Relaxed structures: Zn2SSe

Biaxial strain was applied to Zn2SSe in the (001) plane. Positive strain is tensile. The atoms and the rest of the lattice relaxed, so that the only stress is the imposed one.

Zn2SSe (P-4m2), relaxed in PBE (SIESTA):
{"group": "P-4m2", "cell": {"a": 3.985, "c": 5.65}, "sites": [["S", "1a", 0, 0, 0], ["Se", "1c", 0.5, 0.5, 0.5], ["Zn", "2g", 0, 0.5, 0.2363]]}

Zn2SSe (P-4m2), -1% biaxial strain in the (001) plane, relaxed in PBEsol (Quantum ESPRESSO):
{"group": "P-4m2", "cell": {"a": 3.844, "c": 5.556}, "sites": [["S", "1a", 0, 0, 0], ["Se", "1c", 0.5, 0.5, 0.5], ["Zn", "2g", 0, 0.5, 0.2367]]}

Zn2SSe (P-4m2), -1% biaxial strain in the (001) plane, relaxed in LDA (VASP):
{"group": "P-4m2", "cell": {"a": 3.808, "c": 5.508}, "sites": [["S", "1a", 0, 0, 0], ["Se", "1c", 0.5, 0.5, 0.5], ["Zn", "2g", 0, 0.5, 0.2366]]}

Zn2SSe (P-4m2), -1% biaxial strain in the (001) plane, relaxed in r2SCAN+rVV10 (VASP):
{"group": "P-4m2", "cell": {"a": 3.855, "c": 5.575}, "sites": [["S", "1a", 0, 0, 0], ["Se", "1c", 0.5, 0.5, 0.5], ["Zn", "2g", 0, 0.5, 0.2367]]}

Zn2SSe (P-4m2), -1% biaxial strain in the (001) plane, relaxed in PBE (SIESTA):
{"group": "P-4m2", "cell": {"a": 3.945, "c": 5.712}, "sites": [["S", "1a", 0, 0, 0], ["Se", "1c", 0.5, 0.5, 0.5], ["Zn", "2g", 0, 0.5, 0.2365]]}

Zn2SSe (P-4m2), -2% biaxial strain in the (001) plane, relaxed in PBEsol (Quantum ESPRESSO):
{"group": "P-4m2", "cell": {"a": 3.805, "c": 5.621}, "sites": [["S", "1a", 0, 0, 0], ["Se", "1c", 0.5, 0.5, 0.5], ["Zn", "2g", 0, 0.5, 0.2369]]}

Zn2SSe (P-4m2), -2% biaxial strain in the (001) plane, relaxed in LDA (VASP):
{"group": "P-4m2", "cell": {"a": 3.77, "c": 5.573}, "sites": [["S", "1a", 0, 0, 0], ["Se", "1c", 0.5, 0.5, 0.5], ["Zn", "2g", 0, 0.5, 0.2368]]}

Zn2SSe (P-4m2), -2% biaxial strain in the (001) plane, relaxed in r2SCAN+rVV10 (VASP):
{"group": "P-4m2", "cell": {"a": 3.816, "c": 5.643}, "sites": [["S", "1a", 0, 0, 0], ["Se", "1c", 0.5, 0.5, 0.5], ["Zn", "2g", 0, 0.5, 0.237]]}

Zn2SSe (P-4m2), -2% biaxial strain in the (001) plane, relaxed in PBE (SIESTA):
{"group": "P-4m2", "cell": {"a": 3.905, "c": 5.774}, "sites": [["S", "1a", 0, 0, 0], ["Se", "1c", 0.5, 0.5, 0.5], ["Zn", "2g", 0, 0.5, 0.2368]]}

Zn2SSe (P-4m2), -3% biaxial strain in the (001) plane, relaxed in PBEsol (Quantum ESPRESSO):
{"group": "P-4m2", "cell": {"a": 3.766, "c": 5.685}, "sites": [["S", "1a", 0, 0, 0], ["Se", "1c", 0.5, 0.5, 0.5], ["Zn", "2g", 0, 0.5, 0.237]]}

Zn2SSe (P-4m2), -3% biaxial strain in the (001) plane, relaxed in LDA (VASP):
{"group": "P-4m2", "cell": {"a": 3.731, "c": 5.637}, "sites": [["S", "1a", 0, 0, 0], ["Se", "1c", 0.5, 0.5, 0.5], ["Zn", "2g", 0, 0.5, 0.2369]]}

Zn2SSe (P-4m2), -3% biaxial strain in the (001) plane, relaxed in r2SCAN+rVV10 (VASP):
{"group": "P-4m2", "cell": {"a": 3.777, "c": 5.708}, "sites": [["S", "1a", 0, 0, 0], ["Se", "1c", 0.5, 0.5, 0.5], ["Zn", "2g", 0, 0.5, 0.2374]]}

Zn2SSe (P-4m2), -3% biaxial strain in the (001) plane, relaxed in PBE (SIESTA):
{"group": "P-4m2", "cell": {"a": 3.865, "c": 5.835}, "sites": [["S", "1a", 0, 0, 0], ["Se", "1c", 0.5, 0.5, 0.5], ["Zn", "2g", 0, 0.5, 0.2371]]}

Zn2SSe (P-4m2), -3% biaxial strain in the (001) plane, other dimensions held, relaxed in PBEsol (Quantum ESPRESSO):
{"group": "P-4m2", "cell": {"a": 3.766, "c": 5.49}, "sites": [["S", "1a", 0, 0, 0], ["Se", "1c", 0.5, 0.5, 0.5], ["Zn", "2g", 0, 0.5, 0.2364]]}

Zn2SSe (P-4m2), -3% biaxial strain in the (001) plane, other dimensions held, relaxed in LDA (VASP):
{"group": "P-4m2", "cell": {"a": 3.731, "c": 5.443}, "sites": [["S", "1a", 0, 0, 0], ["Se", "1c", 0.5, 0.5, 0.5], ["Zn", "2g", 0, 0.5, 0.2364]]}

Zn2SSe (P-4m2), -3% biaxial strain in the (001) plane, other dimensions held, relaxed in r2SCAN+rVV10 (VASP):
{"group": "P-4m2", "cell": {"a": 3.777, "c": 5.513}, "sites": [["S", "1a", 0, 0, 0], ["Se", "1c", 0.5, 0.5, 0.5], ["Zn", "2g", 0, 0.5, 0.2368]]}

Zn2SSe (P-4m2), -3% biaxial strain in the (001) plane, other dimensions held, relaxed in PBE (SIESTA):
{"group": "P-4m2", "cell": {"a": 3.865, "c": 5.651}, "sites": [["S", "1a", 0, 0, 0], ["Se", "1c", 0.5, 0.5, 0.5], ["Zn", "2g", 0, 0.5, 0.2364]]}
